Relaxed structures: SnGe2SeTe2

In SnGe2SeTe2, one Ge atom in 8 (site 1 of 2) was replaced by Ga, In or Au. All runs used one cell of 24 atoms, in which the atoms and the lattice relaxed.

SnGe2SeTe2 (Cm), relaxed in r2SCAN:
{"group": "Cm", "cell": {"a": 7.86, "b": 4.205, "c": 10.31, "beta": 92.61}, "sites": [["Ge", "2a", 0.0151, 0, 0.9793], ["Ge", "2a", 0.3541, 0, 0.6862], ["Se", "2a", 0.1192, 0.5, 0.8428], ["Sn", "2a", 0.1661, 0.5, 0.332], ["Te", "2a", 0.2976, 0, 0.1539], ["Te", "2a", 0.464, 0.5, 0.5268]]}

Ga substituting for Ge (site 1 of 2) in SnGe2SeTe2 (Cm), 1 in 8, relaxed in r2SCAN:
24
Lattice="0 -8.3649 0 -7.2602 4.1825 -0.1592 0.2443 -4.1825 -10.9334" pbc="T T T"
Ga -6.919 -4.182 -10.804
Ge -7 0 -10.718
Ge -3.273 -6.234 -10.625
Ge -3.273 -2.131 -10.625
Se -4.524 -8.365 -9.445
Se -4.417 -4.182 -9.406
Se -0.961 -10.55 -9.348
Se -0.961 -6.179 -9.348
Ge -2.16 -4.182 -7.572
Ge -5.772 -6.301 -7.468
Ge -5.772 -2.063 -7.468
Ge -2.208 -8.365 -7.403
Te -7.039 -4.182 -6.059
Te -3.392 -6.269 -5.97
Te -3.392 -2.096 -5.97
Te -7.029 0 -6.04
Sn -4.658 0 -3.661
Sn -4.661 -4.182 -3.616
Sn -1.011 -6.276 -3.524
Sn -1.011 -2.089 -3.524
Te -2.271 -4.182 -1.855
Te -5.893 -2.08 -1.937
Te -5.893 2.08 -1.937
Te -2.274 0 -1.838

Ga substituting for Ge (site 1 of 2) in SnGe2SeTe2 (Cm), 1 in 8, relaxed in PBEsol:
24
Lattice="0 -8.2908 0 -7.2001 4.1454 -0.1612 0.2282 -4.1454 -10.4295" pbc="T T T"
Ga -6.878 -4.145 -10.325
Ge -6.898 0 -10.324
Ge -3.263 -6.198 -10.216
Ge -3.263 -2.092 -10.216
Se -4.509 -8.291 -8.945
Se -4.439 -4.145 -8.907
Se -0.945 -10.421 -8.841
Se -0.945 -6.161 -8.841
Ge -2.138 -4.145 -7.304
Ge -2.167 -8.291 -7.158
Ge -5.726 -6.232 -7.24
Ge -5.726 -2.059 -7.24
Te -6.983 -4.145 -5.743
Te -6.986 0 -5.729
Te -3.375 -6.21 -5.645
Te -3.375 -2.08 -5.645
Sn -4.627 0 -3.593
Sn -4.632 -4.145 -3.496
Sn -1.013 -6.214 -3.435
Sn -1.013 -2.076 -3.435
Te -2.275 -4.145 -1.663
Te -5.857 -2.061 -1.744
Te -2.277 0 -1.661
Te -5.857 2.061 -1.744

In substituting for Ge (site 1 of 2) in SnGe2SeTe2 (Cm), 1 in 8, relaxed in r2SCAN:
24
Lattice="0 -8.3825 0 -7.3451 4.1913 -0.1334 0.2859 -4.1913 -10.9836" pbc="T T T"
In -6.947 -4.191 -10.832
Ge -3.281 -6.265 -10.652
Ge -3.281 -2.117 -10.652
Ge 0.213 -4.191 -10.6
Se -4.485 -8.383 -9.459
Se -0.975 -10.617 -9.352
Se -0.975 -6.148 -9.352
Se -4.359 -4.191 -9.404
Ge -2.159 -4.191 -7.573
Ge -5.81 -6.315 -7.452
Ge -5.81 -2.067 -7.452
Ge -2.267 -8.383 -7.42
Te -7.089 -4.191 -6.074
Te -3.413 -6.279 -5.978
Te -3.413 -2.104 -5.978
Te -7.063 0 -6.03
Sn -4.715 -4.191 -3.678
Sn -4.7 0 -3.668
Sn -1.013 -6.297 -3.547
Sn -1.013 -2.086 -3.547
Te -5.931 -2.097 -1.965
Te -5.931 2.097 -1.965
Te -2.304 -4.191 -1.909
Te -2.27 0 -1.845

In substituting for Ge (site 1 of 2) in SnGe2SeTe2 (Cm), 1 in 8, relaxed in PBEsol:
24
Lattice="0 -8.3442 0 -7.2546 4.1721 -0.1612 0.2311 -4.1721 -10.4557" pbc="T T T"
In -6.923 -4.172 -10.329
Ge -6.97 0 -10.346
Ge -3.287 -6.235 -10.237
Ge -3.287 -2.109 -10.237
Se -4.54 -8.344 -8.968
Se -4.389 -4.172 -8.899
Se -0.991 -10.551 -8.827
Se -0.991 -6.137 -8.827
Ge -2.15 -4.172 -7.28
Ge -2.214 -8.344 -7.181
Ge -5.76 -6.292 -7.238
Ge -5.76 -2.052 -7.238
Te -7.045 -4.172 -5.785
Te -3.4 -6.266 -5.655
Te -3.4 -2.078 -5.655
Te -7.018 0 -5.728
Sn -4.675 -4.172 -3.581
Sn -4.66 0 -3.596
Sn -1.019 -6.265 -3.44
Sn -1.019 -2.079 -3.44
Te -5.879 -2.107 -1.792
Te -5.879 2.107 -1.792
Te -2.326 -4.172 -1.72
Te -2.29 0 -1.668

Au substituting for Ge (site 1 of 2) in SnGe2SeTe2 (Cm), 1 in 8, relaxed in r2SCAN:
24
Lattice="0 -8.3774 0 -7.8952 4.1887 0.0045 0.4873 -4.1887 -10.3228" pbc="T T T"
Ge -7.369 0 -10.256
Ge -3.558 -6.293 -10.162
Ge -3.558 -2.084 -10.162
Au -0.456 -8.377 -9.355
Se -4.434 -4.189 -8.751
Se -0.471 -10.754 -8.687
Se -4.498 -8.377 -8.744
Se -0.471 -6.001 -8.687
Ge -2.451 -8.377 -7.105
Ge -6.396 -6.293 -7.07
Ge -2.47 -4.189 -7.105
Ge -6.396 -2.084 -7.07
Te -3.422 -6.302 -5.464
Te -7.377 -4.189 -5.476
Te -3.422 -2.075 -5.464
Te -7.291 0 -5.401
Sn -1.152 -6.265 -3.47
Sn -1.152 -2.112 -3.47
Sn -5.012 0 -3.458
Sn -4.968 -4.189 -3.376
Te -2.28 -4.189 -1.68
Te -6.155 -2.073 -1.639
Te -2.21 0 -1.64
Te -6.155 2.073 -1.639

Au substituting for Ge (site 1 of 2) in SnGe2SeTe2 (Cm), 1 in 8, relaxed in PBEsol:
24
Lattice="0 -8.3474 0 -7.3357 4.1737 -0.0991 0.3173 -4.1737 -10.3434" pbc="T T T"
Ge -6.775 -8.347 -10.433
Ge -3.35 -6.233 -10.203
Ge -3.35 -2.115 -10.203
Au -0.573 -8.347 -9.29
Se -0.658 -10.748 -8.778
Se -4.419 -8.347 -8.838
Se -0.658 -5.946 -8.778
Se -4.336 -4.174 -8.821
Ge -5.922 -6.307 -7.242
Ge -2.303 -4.174 -7.178
Ge -5.922 -2.041 -7.242
Ge -2.189 -8.347 -7.039
Te -6.989 -4.174 -5.634
Te -6.959 0 -5.59
Te -3.331 -6.248 -5.52
Te -3.331 -2.099 -5.52
Sn -4.664 0 -3.605
Sn -1.041 -6.255 -3.486
Sn -1.041 -2.093 -3.486
Sn -4.639 -4.174 -3.367
Te -5.833 -2.019 -1.694
Te -2.157 0 -1.662
Te -5.833 2.019 -1.694
Te -2.157 -4.174 -1.631
